Relaxed structures: Co2HfSi2

Biaxial strain was applied to Co2HfSi2 in the (110) plane. Positive strain is tensile. The atoms and the rest of the lattice relaxed, so that the only stress is the imposed one.

Co2HfSi2 (I4/mmm), -2% biaxial strain in the (110) plane, relaxed in r2SCAN:
{"group": "Fmmm", "cell": {"a": 5.125, "b": 5.298, "c": 9.363}, "sites": [["Co", "8f", 0.25, 0.25, 0.25], ["Hf", "4a", 0, 0, 0], ["Si", "8i", 0, 0, 0.3781]]}

Co2HfSi2 (I4/mmm), -2% biaxial strain in the (110) plane, relaxed in PBEsol:
{"group": "Fmmm", "cell": {"a": 5.113, "b": 5.291, "c": 9.343}, "sites": [["Co", "8f", 0.25, 0.25, 0.25], ["Hf", "4a", 0, 0, 0], ["Si", "8i", 0, 0, 0.3782]]}

Co2HfSi2 (I4/mmm), -2% biaxial strain in the (110) plane, relaxed in HISS:
{"group": "Fmmm", "cell": {"a": 5.11, "b": 5.273, "c": 9.216}, "sites": [["Co", "8f", 0.25, 0.25, 0.25], ["Hf", "4a", 0, 0, 0], ["Si", "8i", 0, 0, 0.3758]]}

Co2HfSi2 (I4/mmm), -2% biaxial strain in the (110) plane, relaxed in HSE06:
{"group": "Fmmm", "cell": {"a": 5.125, "b": 5.29, "c": 9.301}, "sites": [["Co", "8f", 0.25, 0.25, 0.25], ["Hf", "4a", 0, 0, 0], ["Si", "8i", 0, 0, 0.3766]]}

Co2HfSi2 (I4/mmm), -1% biaxial strain in the (110) plane, relaxed in r2SCAN:
{"group": "Fmmm", "cell": {"a": 5.178, "b": 5.261, "c": 9.459}, "sites": [["Co", "8f", 0.25, 0.25, 0.25], ["Hf", "4a", 0, 0, 0], ["Si", "8i", 0, 0, 0.3782]]}

Co2HfSi2 (I4/mmm), -1% biaxial strain in the (110) plane, relaxed in PBEsol:
{"group": "Fmmm", "cell": {"a": 5.165, "b": 5.251, "c": 9.439}, "sites": [["Co", "8f", 0.25, 0.25, 0.25], ["Hf", "4a", 0, 0, 0], ["Si", "8i", 0, 0, 0.3784]]}

Co2HfSi2 (I4/mmm), -1% biaxial strain in the (110) plane, relaxed in HISS:
{"group": "Fmmm", "cell": {"a": 5.163, "b": 5.241, "c": 9.31}, "sites": [["Co", "8f", 0.25, 0.25, 0.25], ["Hf", "4a", 0, 0, 0], ["Si", "8i", 0, 0, 0.3758]]}

Co2HfSi2 (I4/mmm), -1% biaxial strain in the (110) plane, relaxed in HSE06:
{"group": "Fmmm", "cell": {"a": 5.177, "b": 5.258, "c": 9.396}, "sites": [["Co", "8f", 0.25, 0.25, 0.25], ["Hf", "4a", 0, 0, 0], ["Si", "8i", 0, 0, 0.3767]]}

Co2HfSi2 (I4/mmm), +1% biaxial strain in the (110) plane, relaxed in r2SCAN:
{"group": "Fmmm", "cell": {"a": 5.202, "b": 5.282, "c": 9.65}, "sites": [["Co", "8f", 0.25, 0.25, 0.25], ["Hf", "4a", 0, 0, 0], ["Si", "8i", 0, 0, 0.3783]]}

Co2HfSi2 (I4/mmm), +1% biaxial strain in the (110) plane, relaxed in PBEsol:
{"group": "Fmmm", "cell": {"a": 5.187, "b": 5.269, "c": 9.63}, "sites": [["Co", "8f", 0.25, 0.25, 0.25], ["Hf", "4a", 0, 0, 0], ["Si", "8i", 0, 0, 0.3786]]}

Co2HfSi2 (I4/mmm), +1% biaxial strain in the (110) plane, relaxed in HISS:
{"group": "Fmmm", "cell": {"a": 5.189, "b": 5.267, "c": 9.498}, "sites": [["Co", "8f", 0.25, 0.25, 0.25], ["Hf", "4a", 0, 0, 0], ["Si", "8i", 0, 0, 0.3756]]}

Co2HfSi2 (I4/mmm), +1% biaxial strain in the (110) plane, relaxed in HSE06:
{"group": "Fmmm", "cell": {"a": 5.203, "b": 5.282, "c": 9.586}, "sites": [["Co", "8f", 0.25, 0.25, 0.25], ["Hf", "4a", 0, 0, 0], ["Si", "8i", 0, 0, 0.3765]]}

Co2HfSi2 (I4/mmm), +2% biaxial strain in the (110) plane, relaxed in r2SCAN:
{"group": "Fmmm", "cell": {"a": 5.176, "b": 5.335, "c": 9.745}, "sites": [["Co", "8f", 0.25, 0.25, 0.25], ["Hf", "4a", 0, 0, 0], ["Si", "8i", 0, 0, 0.3782]]}

Co2HfSi2 (I4/mmm), +2% biaxial strain in the (110) plane, relaxed in PBEsol:
{"group": "Fmmm", "cell": {"a": 5.16, "b": 5.321, "c": 9.725}, "sites": [["Co", "8f", 0.25, 0.25, 0.25], ["Hf", "4a", 0, 0, 0], ["Si", "8i", 0, 0, 0.3785]]}

Co2HfSi2 (I4/mmm), +2% biaxial strain in the (110) plane, relaxed in HISS:
{"group": "Fmmm", "cell": {"a": 5.165, "b": 5.319, "c": 9.592}, "sites": [["Co", "8f", 0.25, 0.25, 0.25], ["Hf", "4a", 0, 0, 0], ["Si", "8i", 0, 0, 0.3754]]}

Co2HfSi2 (I4/mmm), +2% biaxial strain in the (110) plane, relaxed in HSE06:
{"group": "Fmmm", "cell": {"a": 5.178, "b": 5.334, "c": 9.681}, "sites": [["Co", "8f", 0.25, 0.25, 0.25], ["Hf", "4a", 0, 0, 0], ["Si", "8i", 0, 0, 0.3764]]}

Co2HfSi2 (I4/mmm), +2% biaxial strain in the (110) plane, other dimensions held, relaxed in r2SCAN:
{"group": "Fmmm", "cell": {"a": 5.23, "b": 5.335, "c": 9.745}, "sites": [["Co", "8f", 0.25, 0.25, 0.25], ["Hf", "4a", 0, 0, 0], ["Si", "8i", 0, 0, 0.3779]]}

Co2HfSi2 (I4/mmm), +2% biaxial strain in the (110) plane, other dimensions held, relaxed in PBEsol:
{"group": "Fmmm", "cell": {"a": 5.217, "b": 5.321, "c": 9.725}, "sites": [["Co", "8f", 0.25, 0.25, 0.25], ["Hf", "4a", 0, 0, 0], ["Si", "8i", 0, 0, 0.3782]]}

Co2HfSi2 (I4/mmm), +2% biaxial strain in the (110) plane, other dimensions held, relaxed in HISS:
{"group": "Fmmm", "cell": {"a": 5.215, "b": 5.319, "c": 9.592}, "sites": [["Co", "8f", 0.25, 0.25, 0.25], ["Hf", "4a", 0, 0, 0], ["Si", "8i", 0, 0, 0.3752]]}

Co2HfSi2 (I4/mmm), +2% biaxial strain in the (110) plane, other dimensions held, relaxed in HSE06:
{"group": "Fmmm", "cell": {"a": 5.229, "b": 5.334, "c": 9.681}, "sites": [["Co", "8f", 0.25, 0.25, 0.25], ["Hf", "4a", 0, 0, 0], ["Si", "8i", 0, 0, 0.3761]]}
